Crystal record: K2TaAlO6 (Fm-3m)

This crystal was derived from K2TaRuO6 (Fm-3m) by replacing Ru by Al.

Structure relaxed by r2SCAN in our DFT code. Relaxed separately: the hybrid HSE06 (our DFT code), PBEsol (our DFT code) and the machine-learned potential MACE-MPA-0.

Computing times, on virtual CPUs of a shared AMD EPYC server
Method | k-points | One run
r2SCAN (our DFT code) | 7×7×7 | 19 s on 1 CPU
PBEsol (our DFT code) | 7×7×7 | 13 s on 1 CPU
TPSS (VASP) | 7×7×7 | not given
rMS-RPBEl (VASP) | 7×7×7 | not given
HSEsol (our DFT code) | 7×7×7 | 32 s on 4 CPUs
HSE06 (our DFT code) | 7×7×7 | 41 s on 4 CPUs
MACE-MPA-0 | n/a | under 1 s on 1 CPU
One run is the wall time to compute the 10-atom cell from scratch, at fixed geometry with those k-points, plus any analysis of its bands, orbitals and charges, which differs between methods.

HSE06 tends to make a metal's bands too wide and its moments too large, so a GGA is often nearer to measurement. The density of states is a broadened average over interpolated bands, and can be 20% or more from the value at the Fermi level itself.

The crystal is cubic (Fm-3m). Its primitive cell in extended XYZ format, in Å:
10
Lattice="0 3.9049 3.9049 3.9049 0 3.9049 3.9049 3.9049 0" pbc="T T T"
O 1.916 3.905 3.905
O 5.894 3.905 3.905
O 3.905 1.916 3.905
O 3.905 5.894 3.905
O 3.905 3.905 1.916
O 3.905 3.905 5.894
K 1.952 1.952 1.952
K 5.857 5.857 5.857
Al 0 0 0
Ta 3.905 3.905 3.905

Property | Method and value
Formation energy (eV/atom) | r2SCAN gives −2.355, HSE06 gives −2.035, PBEsol gives −2.225
Volume per atom (Å³) | r2SCAN gives 11.91, HSE06 gives 11.90, PBEsol gives 11.87, MACE-MPA-0 gives 12.48
Bulk modulus (GPa) | r2SCAN gives 161, HSE06 gives 159, PBEsol gives 154, MACE-MPA-0 gives 131
Density of states at E_F (states/eV per atom) | r2SCAN gives 0.59, HSE06 gives 0.44, PBEsol gives 0.60
Shear modulus (GPa) | r2SCAN gives 93, HSE06 gives 91, PBEsol gives 88, MACE-MPA-0 gives 64
Debye temperature from elasticity (K) | r2SCAN gives 606, HSE06 gives 598, PBEsol gives 588, MACE-MPA-0 gives 508

It has no band gap in r2SCAN, and the states at the Fermi level are mainly O p. It has none in HSEsol or HSE06 either.

At 0 K, PBEsol finds no imaginary vibration at the zone centre.